Relaxed structures: Fe2Co

Films of Fe2Co with (110) faces were cut to different thicknesses. Each has the bulk's composition, and bare surfaces. The in-plane lattice was held at the bulk's, and all atoms relaxed.

The (110) surface of Fe2Co (I4/mmm), 4.0 Å film, spin-polarized, relaxed in r2SCAN:
6
Lattice="4.0026 0 0 -2.0013 4.3119 0 0 0 14.978" pbc="T T F"
Fe 0 1.398 6.514
Fe 2.001 2.914 6.514
Co 2.001 0 6.563
Co 0 0 8.415
Fe 2.001 1.398 8.464
Fe 0 2.914 8.464

The (110) surface of Fe2Co (I4/mmm), 4.0 Å film, spin-polarized, relaxed in PBEsol:
6
Lattice="3.9554 0 0 -1.9777 4.2372 0 0 0 14.978" pbc="T T F"
Fe 0 1.393 6.535
Fe 1.978 2.844 6.535
Co 1.978 0 6.584
Co 0 0 8.394
Fe 1.978 1.393 8.443
Fe 0 2.844 8.443

The (110) surface of Fe2Co (I4/mmm), 5.9 Å film, spin-polarized, relaxed in r2SCAN:
9
Lattice="4.0026 0 0 -2.0013 4.3119 0 0 0 16.9559" pbc="T T F"
Fe 0 1.382 6.47
Fe 2.001 2.93 6.47
Co 2.001 0 6.56
Co 0 0 8.478
Fe 2.001 1.424 8.478
Fe 0 2.888 8.478
Co 2.001 0 10.396
Fe 0 1.382 10.486
Fe 2.001 2.93 10.486

The (110) surface of Fe2Co (I4/mmm), 5.9 Å film, spin-polarized, relaxed in PBEsol:
9
Lattice="3.9554 0 0 -1.9777 4.2372 0 0 0 16.9559" pbc="T T F"
Fe 0 1.375 6.494
Fe 1.978 2.862 6.494
Co 1.978 0 6.6
Co 0 0 8.478
Fe 1.978 1.424 8.478
Fe 0 2.813 8.478
Co 1.978 0 10.355
Fe 0 1.375 10.462
Fe 1.978 2.862 10.462

The (110) surface of Fe2Co (I4/mmm), 7.9 Å film, spin-polarized, relaxed in r2SCAN:
12
Lattice="4.0026 0 0 -2.0013 4.3119 0 0 0 18.9339" pbc="T T F"
Co 2.001 0 6.55
Fe 0 1.38 6.47
Fe 2.001 2.932 6.47
Co 0 0 8.468
Fe 2.001 1.417 8.454
Fe 0 2.895 8.454
Co 2.001 0 10.466
Fe 0 1.417 10.479
Fe 2.001 2.895 10.479
Co 0 0 12.384
Fe 2.001 1.38 12.464
Fe 0 2.932 12.464

The (110) surface of Fe2Co (I4/mmm), 7.9 Å film, spin-polarized, relaxed in PBEsol:
12
Lattice="3.9554 0 0 -1.9777 4.2372 0 0 0 18.9339" pbc="T T F"
Fe 0 1.382 6.504
Fe 1.978 2.855 6.504
Co 1.978 0 6.598
Co 0 0 8.481
Fe 1.978 1.41 8.465
Fe 0 2.827 8.465
Co 1.978 0 10.453
Fe 0 1.41 10.468
Fe 1.978 2.827 10.468
Co 0 0 12.336
Fe 1.978 1.382 12.429
Fe 0 2.855 12.429

The (110) surface of Fe2Co (I4/mmm), 9.9 Å film, spin-polarized, relaxed in r2SCAN:
15
Lattice="4.0026 0 0 -2.0013 4.3119 0 0 0 20.9118" pbc="T T F"
Co 2.001 0 6.54
Fe 0 1.383 6.458
Fe 2.001 2.929 6.458
Co 0 0 8.458
Fe 2.001 1.417 8.45
Fe 0 2.895 8.45
Co 2.001 0 10.456
Fe 0 1.409 10.456
Fe 2.001 2.903 10.456
Co 0 0 12.453
Fe 2.001 1.417 12.462
Fe 0 2.895 12.462
Co 2.001 0 14.371
Fe 0 1.383 14.454
Fe 2.001 2.929 14.454

The (110) surface of Fe2Co (I4/mmm), 9.9 Å film, spin-polarized, relaxed in PBEsol:
15
Lattice="3.9554 0 0 -1.9777 4.2372 0 0 0 20.9118" pbc="T T F"
Fe 0 1.382 6.5
Fe 1.978 2.855 6.5
Co 1.978 0 6.6
Co 0 0 8.48
Fe 1.978 1.412 8.468
Fe 0 2.825 8.468
Co 1.978 0 10.456
Fe 0 1.4 10.456
Fe 1.978 2.837 10.456
Co 0 0 12.431
Fe 1.978 1.412 12.444
Fe 0 2.825 12.444
Co 1.978 0 14.312
Fe 0 1.382 14.412
Fe 1.978 2.855 14.412
